Relaxed structures: La2Pd4As3Te

The amount of Bi in La2Pd4As3Te was varied, by putting it in place of one As atom (4-fold site) in cells of 40 and 20 atoms. In each cell the atoms and the lattice relaxed.

La2Pd4As3Te (P-4m2), relaxed in PBEsol:
{"group": "P-4m2", "cell": {"a": 4.411, "c": 10.323}, "sites": [["As", "1c", 0.5, 0.5, 0.5], ["As", "2g", 0, 0.5, 0.8741], ["La", "2g", 0, 0.5, 0.2327], ["Pd", "1a", 0, 0, 0], ["Pd", "1b", 0.5, 0.5, 0], ["Pd", "2g", 0, 0.5, 0.6381], ["Te", "1d", 0, 0, 0.5]]}

La2Pd4As3Te (P-4m2), relaxed in HSE06:
{"group": "P-4m2", "cell": {"a": 4.422, "c": 10.494}, "sites": [["As", "1c", 0.5, 0.5, 0.5], ["As", "2g", 0, 0.5, 0.8735], ["La", "2g", 0, 0.5, 0.2289], ["Pd", "1a", 0, 0, 0], ["Pd", "1b", 0.5, 0.5, 0], ["Pd", "2g", 0, 0.5, 0.639], ["Te", "1d", 0, 0, 0.5]]}

La2Pd4As3Te (P-4m2), relaxed in HSEsol:
{"group": "P-4m2", "cell": {"a": 4.384, "c": 10.373}, "sites": [["As", "1c", 0.5, 0.5, 0.5], ["As", "2g", 0, 0.5, 0.8739], ["La", "2g", 0, 0.5, 0.2301], ["Pd", "1a", 0, 0, 0], ["Pd", "1b", 0.5, 0.5, 0], ["Pd", "2g", 0, 0.5, 0.6388], ["Te", "1d", 0, 0, 0.5]]}

Bi substituting for As (4-fold site) in La2Pd4As3Te (P-4m2), 8.33% Bi, relaxed in r2SCAN:
{"group": "I-4m2", "cell": {"a": 9.03, "c": 20.677}, "sites": [["As", "2d", 0, 0.5, 0.75], ["As", "4e", 0, 0, 0.2565], ["As", "8i", 0, 0.2486, 0.0631], ["As", "8i", 0, 0.2517, 0.5616], ["Bi", "2c", 0, 0.5, 0.25], ["La", "8i", 0, 0.2447, 0.3869], ["La", "8i", 0, 0.2522, 0.886], ["Pd", "2a", 0, 0, 0], ["Pd", "2b", 0, 0, 0.5], ["Pd", "4f", 0, 0.5, 0.0035], ["Pd", "8g", 0.2483, 0.2483, 0], ["Pd", "8i", 0, 0.2277, 0.1815], ["Pd", "8i", 0, 0.254, 0.6804], ["Te", "8h", 0.2469, 0.2531, 0.75]]}

Bi substituting for As (4-fold site) in La2Pd4As3Te (P-4m2), 8.33% Bi, relaxed in PBEsol:
{"group": "I-4m2", "cell": {"a": 8.863, "c": 20.775}, "sites": [["As", "2d", 0, 0.5, 0.75], ["As", "4e", 0, 0, 0.2562], ["As", "8i", 0, 0.2486, 0.0632], ["As", "8i", 0, 0.2515, 0.5615], ["Bi", "2c", 0, 0.5, 0.25], ["La", "8i", 0, 0.2458, 0.3863], ["La", "8i", 0, 0.252, 0.8858], ["Pd", "2a", 0, 0, 0], ["Pd", "2b", 0, 0, 0.5], ["Pd", "4f", 0, 0.5, 0.003], ["Pd", "8g", 0.2487, 0.2487, 0], ["Pd", "8i", 0, 0.2286, 0.1801], ["Pd", "8i", 0, 0.2537, 0.6787], ["Te", "8h", 0.246, 0.254, 0.75]]}

Bi substituting for As (4-fold site) in La2Pd4As3Te (P-4m2), 8.33% Bi, relaxed in HSE06:
{"group": "I-4m2", "cell": {"a": 8.895, "c": 21.075}, "sites": [["As", "2d", 0, 0.5, 0.75], ["As", "4e", 0, 0, 0.2553], ["As", "8i", 0, 0.2489, 0.0631], ["As", "8i", 0, 0.2513, 0.562], ["Bi", "2c", 0, 0.5, 0.25], ["La", "8i", 0, 0.2458, 0.3881], ["La", "8i", 0, 0.2523, 0.8877], ["Pd", "2a", 0, 0, 0], ["Pd", "2b", 0, 0, 0.5], ["Pd", "4f", 0, 0.5, 0.0031], ["Pd", "8g", 0.249, 0.249, 0], ["Pd", "8i", 0, 0.2286, 0.1795], ["Pd", "8i", 0, 0.2534, 0.6785], ["Te", "8h", 0.2459, 0.2541, 0.75]]}

Bi substituting for As (4-fold site) in La2Pd4As3Te (P-4m2), 8.33% Bi, relaxed in HSEsol:
{"group": "I-4m2", "cell": {"a": 8.822, "c": 20.82}, "sites": [["As", "2d", 0, 0.5, 0.75], ["As", "4e", 0, 0, 0.2555], ["As", "8i", 0, 0.2489, 0.063], ["As", "8i", 0, 0.2513, 0.5617], ["Bi", "2c", 0, 0.5, 0.25], ["La", "8i", 0, 0.246, 0.3875], ["La", "8i", 0, 0.2522, 0.8872], ["Pd", "2a", 0, 0, 0], ["Pd", "2b", 0, 0, 0.5], ["Pd", "4f", 0, 0.5, 0.0029], ["Pd", "8g", 0.249, 0.249, 0], ["Pd", "8i", 0, 0.2292, 0.1799], ["Pd", "8i", 0, 0.2534, 0.6788], ["Te", "8h", 0.2459, 0.2541, 0.75]]}

Bi substituting for As (4-fold site) in La2Pd4As3Te (P-4m2), 16.7% Bi, relaxed in r2SCAN:
{"group": "I-42m", "cell": {"a": 6.362, "c": 21.161}, "sites": [["As", "2b", 0, 0, 0.5], ["As", "8i", 0.249, 0.249, 0.3122], ["Bi", "2a", 0, 0, 0], ["La", "8i", 0.2474, 0.2474, 0.6399], ["Pd", "4d", 0, 0.5, 0.25], ["Pd", "4e", 0, 0, 0.2481], ["Pd", "8i", 0.2313, 0.2313, 0.4279], ["Te", "4c", 0, 0.5, 0]]}

Bi substituting for As (4-fold site) in La2Pd4As3Te (P-4m2), 16.7% Bi, relaxed in PBEsol:
{"group": "I-42m", "cell": {"a": 6.263, "c": 21.126}, "sites": [["As", "2b", 0, 0, 0.5], ["As", "8i", 0.2492, 0.2492, 0.3119], ["Bi", "2a", 0, 0, 0], ["La", "8i", 0.2482, 0.2482, 0.639], ["Pd", "4d", 0, 0.5, 0.25], ["Pd", "4e", 0, 0, 0.2486], ["Pd", "8i", 0.2323, 0.2323, 0.4269], ["Te", "4c", 0, 0.5, 0]]}

Bi substituting for As (4-fold site) in La2Pd4As3Te (P-4m2), 16.7% Bi, relaxed in HSE06:
{"group": "I-42m", "cell": {"a": 6.277, "c": 21.511}, "sites": [["As", "2b", 0, 0, 0.5], ["As", "8i", 0.2491, 0.2491, 0.3122], ["Bi", "2a", 0, 0, 0], ["La", "8i", 0.2483, 0.2483, 0.6408], ["Pd", "4d", 0, 0.5, 0.25], ["Pd", "4e", 0, 0, 0.2484], ["Pd", "8i", 0.2317, 0.2317, 0.4265], ["Te", "4c", 0, 0.5, 0]]}

Bi substituting for As (4-fold site) in La2Pd4As3Te (P-4m2), 16.7% Bi, relaxed in HSEsol:
{"group": "I-42m", "cell": {"a": 6.222, "c": 21.258}, "sites": [["As", "2b", 0, 0, 0.5], ["As", "8i", 0.2491, 0.2491, 0.312], ["Bi", "2a", 0, 0, 0], ["La", "8i", 0.2485, 0.2485, 0.6401], ["Pd", "4d", 0, 0.5, 0.25], ["Pd", "4e", 0, 0, 0.2486], ["Pd", "8i", 0.2324, 0.2324, 0.4266], ["Te", "4c", 0, 0.5, 0]]}
